Relaxed structures: CdPbO3

In CdPbO3, one O atom in 18 was replaced by N, F or P. All runs used one cell of 30 atoms, in which the atoms and the lattice relaxed.

CdPbO3 (R-3), relaxed in HSE12:
{"group": "R-3", "cell": {"a": 5.629, "c": 15.062}, "sites": [["Cd", "6c", 0, 0, 0.364], ["O", "18f", 0.0191, 0.7134, 0.7544], ["Pb", "6c", 0, 0, 0.1485]]}

N substituting for O in CdPbO3 (R-3), 1 in 18, spin-polarized, relaxed in r2SCAN:
30
Lattice="2.8535 4.9341 -0.0287 5.6924 0.0084 -0.0176 0.0465 0.0605 -15.0704" pbc="T T T"
Cd 5.725 3.342 -14.619
O 3.791 0.29 -13.791
O 1.199 1.605 -13.785
O 3.647 3.191 -13.793
Pb 5.725 0.06 -12.874
Pb 2.88 1.701 -12.288
O 1.721 0.14 -11.373
O 4.818 1.469 -11.377
O 2.11 3.494 -11.388
Cd 5.734 3.35 -10.541
Cd 0.046 0.062 -9.608
O 6.666 1.945 -8.794
O 4.07 3.288 -8.824
O 6.529 4.843 -8.765
Pb 2.89 1.739 -7.873
Pb 5.753 3.391 -7.277
N 4.631 1.725 -6.398
O 2.099 0.23 -6.328
O 2.01 3.106 -6.328
Cd 2.903 4.94 -5.474
Cd 2.811 1.626 -4.571
O 3.759 3.491 -3.762
O 6.462 1.485 -3.698
O 6.842 4.846 -3.732
Pb 5.682 3.282 -2.808
Pb 8.52 4.927 -2.246
O 4.908 1.791 -1.313
O 7.365 3.369 -1.325
O 4.76 4.686 -1.325
Cd 2.832 1.63 -0.469

N substituting for O in CdPbO3 (R-3), 1 in 18, spin-polarized, relaxed in PBEsol:
30
Lattice="2.8456 4.9381 -0.0094 5.6782 0.0076 -0.0076 0.0203 0.0173 -14.9897" pbc="T T T"
Cd 5.697 3.311 -14.517
O 3.757 0.254 -13.721
O 1.18 1.575 -13.719
O 3.624 3.152 -13.714
Pb 8.538 4.957 -12.806
Pb 2.852 1.664 -12.209
O 1.692 0.094 -11.293
O 4.791 1.428 -11.288
O 2.077 3.459 -11.3
Cd 5.694 3.308 -10.463
Cd 0.017 0.019 -9.541
O 4.037 3.252 -8.768
O 6.606 1.896 -8.723
O 6.483 4.784 -8.698
Pb 2.859 1.687 -7.826
Pb 5.692 3.337 -7.191
O 2.056 0.202 -6.28
N 4.542 1.696 -6.295
O 1.986 3.089 -6.277
Cd 2.866 4.939 -5.448
Cd 2.829 1.643 -4.566
O 6.479 1.495 -3.683
O 3.748 3.514 -3.74
O 6.84 4.872 -3.704
Pb 5.684 3.293 -2.788
Pb 8.516 4.944 -2.207
O 4.905 1.807 -1.292
O 7.356 3.377 -1.289
O 4.772 4.696 -1.29
Cd 2.834 1.64 -0.471

N substituting for O in CdPbO3 (R-3), 1 in 18, spin-polarized, relaxed in HSE06:
30
Lattice="2.843 4.9046 -0.0342 5.6673 0.0107 -0.0254 0.0669 0.0648 -15.1491" pbc="T T T"
Cd 5.713 3.326 -14.7
O 3.799 0.292 -13.851
O 3.642 3.185 -13.854
O 1.201 1.59 -13.841
Pb 5.714 0.066 -12.93
Pb 2.883 1.694 -12.374
O 1.736 0.152 -11.455
O 4.802 1.466 -11.462
O 2.12 3.467 -11.474
Cd 5.726 3.336 -10.606
Cd 0.067 0.069 -9.652
O 4.066 3.268 -8.867
O 6.677 1.942 -8.839
O 6.518 4.832 -8.811
Pb 2.904 1.737 -7.897
Pb 5.759 3.379 -7.348
N 4.658 1.725 -6.48
O 2.126 0.219 -6.376
O 2.017 3.091 -6.379
Cd 2.913 4.915 -5.516
Cd 2.787 1.613 -4.588
O 3.745 3.468 -3.765
O 6.416 1.488 -3.707
O 6.795 4.809 -3.735
Pb 5.648 3.264 -2.808
Pb 8.474 4.897 -2.29
O 7.333 3.359 -1.357
O 4.72 4.66 -1.353
O 4.884 1.771 -1.34
Cd 2.814 1.621 -0.478

N substituting for O in CdPbO3 (R-3), 1 in 18, spin-polarized, relaxed in HSE12:
30
Lattice="2.8339 4.8876 -0.0354 5.6485 0.011 -0.026 0.0683 0.0675 -15.1078" pbc="T T T"
Cd 5.695 3.318 -14.662
O 3.789 0.295 -13.811
O 1.198 1.586 -13.8
O 3.63 3.178 -13.814
Pb 5.697 0.069 -12.896
Pb 2.875 1.691 -12.341
O 1.732 0.155 -11.427
O 4.786 1.464 -11.436
O 2.116 3.457 -11.447
Cd 5.709 3.327 -10.578
Cd 0.067 0.071 -9.627
O 6.658 1.939 -8.816
O 4.053 3.257 -8.841
O 6.496 4.82 -8.787
Pb 2.896 1.733 -7.875
Pb 5.743 3.37 -7.332
N 4.648 1.723 -6.467
O 2.122 0.219 -6.363
O 2.01 3.081 -6.367
Cd 2.906 4.898 -5.499
Cd 2.777 1.606 -4.575
O 3.734 3.456 -3.751
O 6.394 1.484 -3.692
O 6.772 4.791 -3.722
Pb 5.629 3.253 -2.801
Pb 8.446 4.88 -2.285
O 7.309 3.35 -1.357
O 4.702 4.644 -1.354
O 4.869 1.764 -1.34
Cd 2.805 1.615 -0.476

F substituting for O in CdPbO3 (R-3), 1 in 18, relaxed in r2SCAN:
30
Lattice="2.8642 4.9453 -0.0274 5.7328 -0.0026 -0.002 0.0054 0.081 -15.0459" pbc="T T T"
Cd 5.725 3.347 -14.606
O 1.176 1.632 -13.754
O 3.639 3.209 -13.768
O 3.776 0.281 -13.748
Pb 8.594 5.01 -12.885
Pb 2.866 1.715 -12.267
O 4.813 1.495 -11.351
O 1.687 0.163 -11.318
O 2.108 3.519 -11.334
Cd 5.733 3.379 -10.592
Cd 5.74 0.085 -9.64
O 6.573 2 -8.766
O 6.539 4.953 -8.775
O 4.044 3.341 -8.653
Pb 2.789 1.77 -7.918
Pb 5.797 3.482 -7.303
O 2.13 0.278 -6.316
F 4.646 1.755 -6.263
O 1.974 3.113 -6.346
Cd 2.948 4.878 -5.406
Cd 2.832 1.595 -4.46
O 6.913 4.813 -3.76
O 6.475 1.443 -3.731
O 3.784 3.466 -3.745
Pb 5.726 3.26 -2.811
Pb 2.849 4.908 -2.202
O 4.942 1.772 -1.309
O 7.411 3.33 -1.327
O 4.811 4.69 -1.34
Cd 2.86 1.618 -0.459

F substituting for O in CdPbO3 (R-3), 1 in 18, relaxed in PBEsol:
30
Lattice="2.8625 4.9406 -0.0323 5.7302 -0.003 -0.004 0.0106 0.0933 -15.0033" pbc="T T T"
Cd 5.727 3.353 -14.561
O 3.772 0.29 -13.721
O 1.184 1.646 -13.726
O 3.645 3.21 -13.743
Pb 8.595 5.016 -12.858
Pb 2.87 1.724 -12.232
O 1.687 0.167 -11.278
O 4.823 1.505 -11.313
O 2.108 3.535 -11.298
Cd 5.736 3.388 -10.578
Cd 5.742 0.098 -9.61
O 6.575 2.01 -8.762
O 6.54 4.959 -8.769
O 4.045 3.354 -8.648
Pb 2.794 1.782 -7.893
Pb 5.797 3.491 -7.295
O 2.13 0.292 -6.288
F 4.653 1.765 -6.26
O 1.975 3.121 -6.319
Cd 2.952 4.873 -5.396
Cd 2.829 1.588 -4.433
O 6.912 4.811 -3.762
O 6.473 1.43 -3.731
O 3.772 3.456 -3.744
Pb 5.721 3.254 -2.807
Pb 2.845 4.899 -2.195
O 4.935 1.773 -1.297
O 7.403 3.317 -1.316
O 4.813 4.683 -1.33
Cd 2.858 1.614 -0.464

F substituting for O in CdPbO3 (R-3), 1 in 18, relaxed in HSE06:
30
Lattice="2.8485 4.9186 -0.0385 5.7043 -0.0043 -0.0057 0.0151 0.1082 -15.1463" pbc="T T T"
Cd 5.703 3.347 -14.706
O 3.62 3.221 -13.854
O 3.778 0.298 -13.829
O 1.169 1.632 -13.833
Pb 8.558 5.002 -12.966
Pb 2.86 1.726 -12.377
O 4.785 1.511 -11.461
O 1.696 0.189 -11.427
O 2.108 3.513 -11.449
Cd 5.715 3.382 -10.671
Cd 5.718 0.108 -9.704
O 6.56 2.014 -8.836
O 6.505 4.963 -8.84
O 4.022 3.342 -8.706
Pb 2.777 1.789 -7.96
Pb 5.773 3.493 -7.389
O 2.138 0.297 -6.368
O 1.955 3.136 -6.422
F 4.657 1.777 -6.312
Cd 2.951 4.855 -5.448
Cd 2.819 1.579 -4.497
O 3.77 3.441 -3.754
O 6.863 4.773 -3.758
O 6.441 1.437 -3.733
Pb 5.692 3.235 -2.814
Pb 2.829 4.875 -2.244
O 7.378 3.315 -1.358
O 4.766 4.658 -1.371
O 4.92 1.745 -1.337
Cd 2.842 1.603 -0.471

P substituting for O in CdPbO3 (R-3), 1 in 18, spin-polarized, relaxed in r2SCAN:
30
Lattice="2.8695 4.9928 -0.1151 5.7167 0.0134 -0.007 0.0176 0.3405 -15.3791" pbc="T T T"
Cd 5.715 3.606 -14.905
O 3.768 0.533 -14.076
O 1.16 1.852 -14.102
O 3.62 3.459 -14.131
Pb 5.708 0.31 -13.151
Pb 2.847 1.985 -12.591
O 2.076 3.811 -11.753
O 1.682 0.415 -11.688
O 4.795 1.763 -11.693
Cd 5.707 3.68 -10.92
Cd 5.722 0.396 -9.892
O 6.69 2.292 -9.153
O 4.063 3.67 -9.194
O 3.598 0.257 -9.111
Pb 2.85 2.133 -8.193
Pb 5.776 3.88 -7.697
O 1.99 3.574 -6.783
O 2.052 0.542 -6.452
P 4.733 1.962 -6.378
Cd 3.098 4.832 -5.461
Cd 2.851 1.468 -4.5
O 6.888 4.74 -3.753
O 3.771 3.401 -3.749
O 0.819 1.351 -3.623
Pb 5.722 3.193 -2.792
Pb 2.838 4.86 -2.232
O 4.786 4.637 -1.352
O 4.916 1.716 -1.312
O 7.396 3.314 -1.314
Cd 2.833 1.564 -0.446

P substituting for O in CdPbO3 (R-3), 1 in 18, spin-polarized, relaxed in PBEsol:
30
Lattice="2.8603 5.0042 -0.0781 5.6966 0.0139 -0.0317 0.0845 0.1916 -15.2585" pbc="T T T"
Cd 5.756 3.514 -14.793
O 3.806 0.424 -13.992
O 1.216 1.754 -13.992
O 3.677 3.352 -14.015
Pb 5.753 0.188 -13.079
Pb 2.904 1.868 -12.492
O 1.748 0.281 -11.577
O 4.854 1.631 -11.582
O 2.137 3.69 -11.618
Cd 5.758 3.545 -10.824
Cd 5.781 0.243 -9.837
O 6.718 2.142 -9.081
O 4.119 3.529 -9.084
O 6.551 5.063 -9.101
Pb 2.916 1.943 -8.141
Pb 5.835 3.69 -7.577
O 2.048 3.259 -6.54
O 2.134 0.408 -6.435
P 4.705 1.826 -6.239
Cd 3.129 4.783 -5.477
Cd 2.774 1.562 -4.5
O 6.479 1.441 -3.667
O 3.72 3.476 -3.726
O 6.827 4.829 -3.748
Pb 5.683 3.27 -2.786
Pb 8.5 4.958 -2.246
O 4.88 1.785 -1.313
O 7.354 3.379 -1.301
O 4.755 4.71 -1.322
Cd 2.806 1.617 -0.471

P substituting for O in CdPbO3 (R-3), 1 in 18, spin-polarized, relaxed in HSE06:
30
Lattice="2.8604 4.9627 -0.128 5.6891 0.0187 -0.0112 0.0288 0.3693 -15.4723" pbc="T T T"
Cd 5.696 3.608 -14.989
O 1.155 1.853 -14.176
O 3.607 3.475 -14.208
O 3.77 0.555 -14.148
Pb 5.688 0.34 -13.209
Pb 2.841 2 -12.693
O 2.077 3.802 -11.857
O 1.689 0.453 -11.787
O 4.769 1.787 -11.795
Cd 5.692 3.696 -10.983
Cd 5.702 0.435 -9.929
O 4.063 3.679 -9.264
O 3.576 0.306 -9.164
O 6.69 2.307 -9.19
Pb 2.859 2.178 -8.232
Pb 5.762 3.914 -7.768
O 7.697 3.696 -6.93
O 2.052 0.559 -6.473
P 4.722 2.022 -6.455
Cd 3.112 4.805 -5.512
Cd 2.855 1.423 -4.531
O 3.766 3.359 -3.761
O 6.839 4.675 -3.755
O 0.8 1.332 -3.634
Pb 5.688 3.151 -2.789
Pb 2.823 4.802 -2.285
O 4.745 4.591 -1.388
O 4.893 1.671 -1.342
O 7.367 3.287 -1.35
Cd 2.817 1.538 -0.448

P substituting for O in CdPbO3 (R-3), 1 in 18, spin-polarized, relaxed in HSE12:
30
Lattice="2.8528 4.9455 -0.1286 5.6678 0.0222 -0.0134 0.0348 0.3676 -15.4242" pbc="T T T"
Cd 5.678 3.595 -14.943
O 3.596 3.461 -14.162
O 3.761 0.553 -14.103
O 1.153 1.84 -14.13
Pb 5.669 0.338 -13.167
Pb 2.833 1.99 -12.654
O 1.687 0.451 -11.757
O 4.752 1.778 -11.764
O 2.073 3.783 -11.827
Cd 5.676 3.682 -10.944
Cd 5.684 0.44 -9.894
O 6.676 2.304 -9.159
O 4.055 3.669 -9.243
O 3.559 0.307 -9.136
Pb 2.863 2.18 -8.213
Pb 5.753 3.914 -7.736
O 7.695 3.705 -6.929
P 4.721 2.018 -6.46
O 2.047 0.567 -6.449
Cd 3.111 4.793 -5.489
Cd 2.849 1.421 -4.526
O 3.754 3.345 -3.743
O 6.812 4.657 -3.739
O 0.798 1.325 -3.612
Pb 5.667 3.139 -2.781
Pb 2.813 4.783 -2.277
O 7.34 3.279 -1.351
O 4.725 4.571 -1.386
O 4.875 1.664 -1.342
Cd 2.804 1.53 -0.446
